Relaxed structures: MgCdZn2S4

One point defect at a time was put into MgCdZn2S4: S vacancy (next to 1 Cd, 2 Mg and 1 Zn); Mg-on-Zn antisite (site 1 of 2). The perfect cell has 32 atoms. Its lattice was held, and the atoms relaxed.

A neutral S vacancy (next to 1 Cd, 2 Mg and 1 Zn) in MgCdZn2S4 (Pm), 32-atom cell, relaxed in PBE (VASP):
31
Lattice="-5.6127 7.9348 0.0011 -5.6127 -7.9348 0.0011 5.6111 0 7.9919" pbc="T T T"
Cd -5.565 -4.017 0.079
S -4.025 -1.975 0.085
S -9.748 -1.839 0.058
Cd -5.644 0 0.059
S -9.748 1.839 0.058
S -4.025 1.975 0.085
Cd -5.565 4.017 0.079
S -1.432 0 2.037
Zn -2.886 -5.953 2.058
S -1.5 -3.978 2.136
Zn -2.761 -1.943 2.092
Zn -2.761 1.943 2.092
S -1.5 3.978 2.136
Zn -2.886 5.953 2.058
S -7.12 0 2.195
Zn -5.439 0 3.797
Zn -0.015 0 3.914
Zn -0.017 -3.94 3.985
S -4.265 -2.002 3.98
S 1.369 -1.961 4.012
S -4.265 2.002 3.98
S 1.369 1.961 4.012
Zn -0.017 3.94 3.985
S -1.37 -4.007 5.917
S -1.373 0 5.877
S -1.37 4.007 5.917
Mg -2.708 -6.058 6.001
Mg -2.8 -1.997 6.008
Mg -2.8 1.997 6.008
Mg -2.708 6.058 6.001
Cd 5.123 0 7.354

A neutral Mg-on-Zn antisite (site 1 of 2) in MgCdZn2S4 (Pm), 32-atom cell, relaxed in PBE (VASP):
32
Lattice="-5.6127 7.9348 0.0011 -5.6127 -7.9348 0.0011 5.6111 0 7.9919" pbc="T T T"
Cd -5.627 -3.969 0.047
S -4.041 -1.987 0.042
Cd -0.013 0 0.031
S -4.041 1.987 0.042
Cd -5.627 3.969 0.047
S -9.65 -1.986 0.064
Cd -5.63 0 0.063
S -9.65 1.986 0.064
Zn -2.808 -5.933 2.072
S -1.492 -3.956 2.12
Zn -2.84 -1.988 2.06
S -7.121 0 2.13
S -1.543 0 2.069
Zn -2.84 1.988 2.06
S -1.492 3.956 2.12
Zn -2.808 5.933 2.072
S -4.247 -5.885 3.944
S -4.291 -1.971 3.936
S -4.291 1.971 3.936
S -4.247 5.885 3.944
Zn -5.617 -3.945 3.956
Zn -5.626 0 3.954
Mg 0.003 0 3.953
Zn -5.617 3.945 3.956
Mg -2.782 -5.934 5.925
S -1.366 -3.954 5.878
Mg -2.818 -1.988 5.928
S -6.993 0 5.872
S -1.418 0 5.926
Mg -2.818 1.988 5.928
S -1.366 3.954 5.878
Mg -2.782 5.934 5.925
